Crystal record: KYZr2O6 (Amm2)

KYZr2O6 was derived from NaLaZr2O6 (Cm; itself made from BaTiO3 by substitution) by replacing La by Y, then relaxing it anew from a structure of space group Cm, then replacing Na by K.

How was it computed?
We optimised the atoms and lattice with plane-wave PBE in our DFT code, keeping the symmetry. We then ran the hybrid PBE0@PBE (GPAW) on the result. For comparison we relaxed it with the machine-learned potential SevenNet-0.

Computing times, on virtual CPUs of a shared Intel Xeon (Granite Rapids) server
Method | k-points | One run
PBE (our DFT code) | 6×6×3 | 38 s on 1 CPU
r2SCAN (VASP) | 6×6×3 | not given
PBE0@PBE (GPAW) | 3×3×2 | not given
SevenNet-0 | n/a | under 1 s on 1 CPU
One run is the wall time to compute the 10-atom cell from scratch, at fixed geometry with those k-points, plus any analysis of its bands, orbitals and charges, which differs between methods.

A machine-learned potential finds that this structure, once disturbed, distorts and gains at least 53 meV per atom. The PBE0@PBE k-mesh misses a band edge, which was reached by a step of 0.20 eV along the PBE bands.

Where are the atoms?
The crystal is orthorhombic (Amm2). Its primitive cell in fractional coordinates:
a, b, c = 4.164, 4.164, 8.321 Å; α, β, γ = 90°, 90°, 88.17°
O 0.014 0.546 0.2807
O 0.546 0.014 0.2807
O 0.5385 0.5385 0.4971
O 0.014 0.546 0.7135
O 0.546 0.014 0.7135
O 0.5072 0.5072 0.9971
K 0.9911 0.9911 0.9971
Zr 0.4972 0.4972 0.2453
Zr 0.4972 0.4972 0.7489
Y 0.9066 0.9066 0.4971

What does the calculation predict?
Property | PBE | PBE0@PBE | SevenNet-0
Band gap (eV) | 3.71 | 6.37 | n/a
Formation energy (eV/atom) | −3.119 | n/a | −3.102
Volume per atom (Å³) | 14.42 | n/a | 14.68
Harmonic-mean hole mass (m_e) | 1.71 | n/a | n/a

In PBE the gap is indirect; the valence edge is mainly O p; the conduction edge is mainly Zr d.

What is known of its stability?
At 0 K, PBE finds it unstable, with imaginary vibration at the zone centre (down to 63i cm⁻¹).